Relaxed structures: ZrNF

Films of ZrNF with (110) faces were cut to different thicknesses. Each has the bulk's composition, and bare surfaces. The in-plane lattice was held at the bulk's, and all atoms relaxed.

ZrNF (F-43m), relaxed in PBEsol (Quantum ESPRESSO):
{"group": "F-43m", "cell": {"a": 5.15}, "sites": [["F", "4d", 0.25, 0.25, 0.75], ["N", "4c", 0.25, 0.25, 0.25], ["Zr", "4a", 0, 0, 0]]}

ZrNF (F-43m), relaxed in AM05 (SIESTA):
{"group": "F-43m", "cell": {"a": 5.17}, "sites": [["F", "4d", 0.25, 0.25, 0.75], ["N", "4c", 0.25, 0.25, 0.25], ["Zr", "4a", 0, 0, 0]]}

The (110) surface of ZrNF (F-43m), 3.6 Å film, relaxed in PBEsol (Quantum ESPRESSO):
6
Lattice="5.1499 0 0 0 3.6415 0 0 0 14.8209" pbc="T T F"
F 1.281 0 6.109
N 3.732 0 6.702
Zr 2.712 1.821 6.882
Zr 0.137 0 7.938
N 1.157 1.821 8.119
F 3.856 1.821 8.712

The (110) surface of ZrNF (F-43m), 3.6 Å film, relaxed in AM05 (SIESTA):
6
Lattice="5.1687 0 0 0 3.6548 0 0 0 14.8209" pbc="T T F"
F 1.285 0 6.096
N 3.744 0 6.703
Zr 2.724 1.827 6.886
Zr 0.14 0 7.935
N 1.159 1.827 8.118
F 3.869 1.827 8.725

The (110) surface of ZrNF (F-43m), 5.5 Å film, relaxed in PBEsol (Quantum ESPRESSO):
9
Lattice="5.1499 0 0 0 3.6415 0 0 0 16.6419" pbc="T T F"
F 1.329 0 5.946
Zr 2.622 1.821 6.641
N 3.733 0 6.71
Zr 5.102 0 8.321
N 1.337 1.821 8.321
F 3.942 1.821 8.321
N 3.733 0 9.932
Zr 2.622 1.821 10.001
F 1.329 0 10.696

The (110) surface of ZrNF (F-43m), 5.5 Å film, relaxed in AM05 (SIESTA):
9
Lattice="5.1687 0 0 0 3.6548 0 0 0 16.6419" pbc="T T F"
F 1.33 0 5.929
Zr 2.632 1.827 6.637
N 3.742 0 6.712
Zr 5.123 0 8.321
N 1.346 1.827 8.321
F 3.966 1.827 8.321
N 3.742 0 9.93
Zr 2.632 1.827 10.005
F 1.33 0 10.713

The (110) surface of ZrNF (F-43m), 7.3 Å film, relaxed in PBEsol (Quantum ESPRESSO):
12
Lattice="5.1499 0 0 0 3.6415 0 0 0 18.4628" pbc="T T F"
F 1.268 0 5.943
N 3.733 0 6.601
Zr 2.695 1.821 6.643
Zr 0.152 0 7.894
N 1.197 1.821 7.958
F 3.829 1.821 8.519
F 1.254 0 9.944
N 3.772 0 10.505
Zr 2.727 1.821 10.569
Zr 0.12 0 11.82
N 1.158 1.821 11.861
F 3.843 1.821 12.52

The (110) surface of ZrNF (F-43m), 7.3 Å film, relaxed in AM05 (SIESTA):
12
Lattice="5.1687 0 0 0 3.6548 0 0 0 18.4628" pbc="T T F"
F 1.279 0 5.882
N 3.746 0 6.575
Zr 2.714 1.827 6.613
Zr 0.166 0 7.842
N 1.187 1.827 7.893
F 3.831 1.827 8.53
F 1.246 0 9.933
N 3.771 0 10.57
Zr 2.751 1.827 10.621
Zr 0.129 0 11.85
N 1.162 1.827 11.887
F 3.863 1.827 12.581

The (110) surface of ZrNF (F-43m), 9.1 Å film, relaxed in PBEsol (Quantum ESPRESSO):
15
Lattice="5.1499 0 0 0 3.6415 0 0 0 20.2837" pbc="T T F"
F 1.245 0 6.086
N 3.722 0 6.701
Zr 2.637 1.821 6.693
Zr 0.031 0 8.19
N 1.326 1.821 8.257
F 3.948 1.821 8.388
F 1.223 0 10.142
N 3.813 0 10.142
Zr 2.62 1.821 10.142
F 3.948 1.821 11.896
N 1.326 1.821 12.026
Zr 0.031 0 12.094
N 3.722 0 13.583
Zr 2.637 1.821 13.591
F 1.245 0 14.198

The (110) surface of ZrNF (F-43m), 9.1 Å film, relaxed in AM05 (SIESTA):
15
Lattice="5.1687 0 0 0 3.6548 0 0 0 20.2837" pbc="T T F"
F 1.251 0 6.059
N 3.737 0 6.691
Zr 2.654 1.827 6.683
Zr 0.038 0 8.169
N 1.334 1.827 8.242
F 3.974 1.827 8.386
F 1.196 0 10.142
N 3.798 0 10.142
Zr 2.626 1.827 10.142
F 3.974 1.827 11.897
N 1.334 1.827 12.042
Zr 0.038 0 12.115
N 3.737 0 13.593
Zr 2.654 1.827 13.601
F 1.251 0 14.225
